Relaxed structures: Cu2MnZrS4

In Cu2MnZrS4, one Mn atom in 4 was replaced by Fe or Ga. All runs used one cell of 32 atoms, in which the atoms and the lattice relaxed.

Fe substituting for Mn in Cu2MnZrS4 (Fmm2), 1 in 4, spin-polarized, relaxed in PBEsol:
32
Lattice="-5.3745 5.3745 0 5.3878 5.3878 0 0 0 -10.6397" pbc="T T T"
Fe 0 0 -10.636
Zr -2.687 2.687 -10.619
S -1.265 1.265 -9.25
S -4.109 4.109 -9.25
S 1.317 4.071 -9.224
S -1.303 6.691 -9.224
Cu -0.007 2.68 -8
Cu -2.694 5.367 -8
Cu 2.708 5.395 -8
Cu 0.02 8.082 -8
S -1.379 3.996 -6.75
S 1.392 6.767 -6.75
S 1.388 1.388 -6.743
S 4 4 -6.743
Zr 0 0 -5.321
Mn -2.687 2.687 -5.329
Mn 2.694 2.694 -5.32
Zr 0.007 5.381 -5.318
S -1.387 1.387 -3.895
S -3.988 3.988 -3.895
S 1.394 3.994 -3.884
S -1.38 6.768 -3.884
Cu 0.014 2.677 -2.642
Cu -2.697 5.389 -2.642
Cu 2.71 5.374 -2.642
Cu -0.001 8.085 -2.642
S 1.264 1.264 -1.384
S -1.304 4.07 -1.415
S 4.124 4.124 -1.384
S 1.318 6.692 -1.415
Zr 2.694 2.694 -0.031
Mn 0.007 5.381 0

Ga substituting for Mn in Cu2MnZrS4 (Fmm2), 1 in 4, spin-polarized, relaxed in PBEsol:
32
Lattice="-5.4159 5.4159 0 5.4296 5.4296 0 0 0 -10.5686" pbc="T T T"
Zr 2.715 2.715 -10.564
Mn 0.007 5.423 -10.559
Ga 0 0 -10.54
S -1.325 1.325 -9.154
S -4.091 4.091 -9.154
S 1.327 4.102 -9.151
S -1.313 6.743 -9.151
Cu 0.01 2.715 -7.923
Cu -2.701 5.426 -7.923
Cu 2.714 5.42 -7.923
Cu 0.004 8.13 -7.923
S 1.396 1.396 -6.692
S -1.39 4.026 -6.701
S 4.034 4.034 -6.692
S 1.403 6.819 -6.701
Zr 0 0 -5.283
Mn -2.708 2.708 -5.294
Mn 2.715 2.715 -5.29
Zr 0.007 5.423 -5.281
S -1.398 1.398 -3.874
S -4.018 4.018 -3.874
S 1.406 4.024 -3.863
S -1.392 6.821 -3.863
Cu -0.001 2.711 -2.647
Cu -2.705 5.415 -2.647
Cu 2.719 5.43 -2.647
Cu 0.014 8.134 -2.647
S 1.302 1.302 -1.405
S -1.298 4.118 -1.421
S 4.128 4.128 -1.405
S 1.311 6.727 -1.421
Zr -2.708 2.708 -0.055
